Relaxed structures: WSeTe

Biaxial strain was applied to a sheet of WSeTe in its plane. Positive strain is tensile. Only the atoms relaxed in the strained cells.

A sheet of WSeTe, -2% biaxial strain in its plane, relaxed in PBEsol (VASP):
3
Lattice="-1.6569 -2.8699 0 3.3139 0 0 0 0 16.5066" pbc="T T F"
Te 1.657 -0.957 6.479
W 0 -1.913 8.38
Se 1.657 -0.957 10.028

A sheet of WSeTe, -1% biaxial strain in its plane, relaxed in PBEsol (VASP):
3
Lattice="-1.6738 -2.8992 0 3.3477 0 0 0 0 16.5066" pbc="T T F"
Te 1.674 -0.966 6.493
W 0 -1.933 8.379
Se 1.674 -0.966 10.014

A sheet of WSeTe, +1% biaxial strain in its plane, relaxed in PBEsol (VASP):
3
Lattice="-1.7077 -2.9577 0 3.4153 0 0 0 0 16.5066" pbc="T T F"
Te 1.708 -0.986 6.521
W 0 -1.972 8.378
Se 1.708 -0.986 9.987

A sheet of WSeTe, +2% biaxial strain in its plane, relaxed in PBEsol (VASP):
3
Lattice="-1.7246 -2.987 0 3.4491 0 0 0 0 16.5066" pbc="T T F"
Te 1.725 -0.996 6.535
W 0 -1.991 8.377
Se 1.725 -0.996 9.974
